Relaxed structures: MnSnO4

In MnSnO4, every Sn atom was replaced by Ti or Ge. Each began in the structure of MnSnO4, and the atoms and the lattice relaxed within its symmetry.

MnTiO4 (Cmmm), spin-polarized, not the ground state, relaxed in LDA (VASP):
{"group": "Cmmm", "cell": {"a": 6.275, "b": 6.327, "c": 2.872}, "sites": [["Mn", "2a", 0, 0, 0], ["O", "4g", 0.2021, 0.5, 0], ["O", "4j", 0, 0.1898, 0.5], ["Ti", "2c", 0, 0.5, 0.5]]}

MnGeO4 (Cmmm), spin-polarized, not the ground state, relaxed in LDA (VASP):
{"group": "Cmmm", "cell": {"a": 6.159, "b": 6.209, "c": 2.845}, "sites": [["Ge", "2c", 0, 0.5, 0.5], ["Mn", "2a", 0, 0, 0], ["O", "4g", 0.1957, 0.5, 0], ["O", "4j", 0, 0.1937, 0.5]]}

MnGeO4 (Cmmm), held on the lattice of MnSnO4, spin-polarized, relaxed in LDA (VASP):
{"group": "Cmmm", "cell": {"a": 6.38, "b": 6.467, "c": 3.028}, "sites": [["Ge", "2c", 0, 0.5, 0.5], ["Mn", "2a", 0, 0, 0], ["O", "4g", 0.192, 0.5, 0], ["O", "4j", 0, 0.1878, 0.5]]}
